Relaxed structures: Rh3Pb2Se2

In Rh3Pb2Se2, every Se atom was replaced by S or Te. Each began in the structure of Rh3Pb2Se2, and the atoms and the lattice relaxed within its symmetry.

Rh3Pb2S2 (R-3m), held on the lattice of Rh3Pb2Se2, relaxed in r2SCAN (VASP):
{"group": "R-3m", "cell": {"a": 5.773, "c": 14.634}, "sites": [["Pb", "3a", 0, 0, 0], ["Pb", "3b", 0, 0, 0.5], ["Rh", "9e", 0, 0.5, 0], ["S", "6c", 0, 0, 0.2222]]}
